Relaxed structures: La2PtAu

Shear strain was applied to La2PtAu between [010] and [100]. The strain is the decrease of the right angle between them, in hundredths of a radian. Indices refer to the conventional cell of the ordered crystal (Amm2). Only the atoms relaxed in the strained cells.

La2PtAu (Amm2), +1.2% shear strain between [010] and [100], relaxed in PBEsol (VASP):
{"group": "C2", "cell": {"a": 3.945, "b": 11.194, "c": 4.6, "beta": 90.69}, "sites": [["Au", "2a", 0, 0.5873, 0], ["La", "2a", 0, 0.8654, 0], ["La", "2b", 0, 0.1382, 0.5], ["Pt", "2b", 0, 0.4091, 0.5]]}

La2PtAu (Amm2), +2.4% shear strain between [010] and [100], relaxed in PBEsol (VASP):
{"group": "C2", "cell": {"a": 3.945, "b": 11.194, "c": 4.601, "beta": 91.38}, "sites": [["Au", "2a", 0, 0.5872, 0], ["La", "2a", 0, 0.8654, 0], ["La", "2b", 0, 0.1382, 0.5], ["Pt", "2b", 0, 0.4091, 0.5]]}

La2PtAu (Amm2), +3.6% shear strain between [010] and [100], relaxed in PBEsol (VASP):
{"group": "C2", "cell": {"a": 3.945, "b": 11.194, "c": 4.601, "beta": 92.06}, "sites": [["Au", "2a", 0, 0.5872, 0], ["La", "2a", 0, 0.8654, 0], ["La", "2b", 0, 0.1382, 0.5], ["Pt", "2b", 0, 0.4092, 0.5]]}
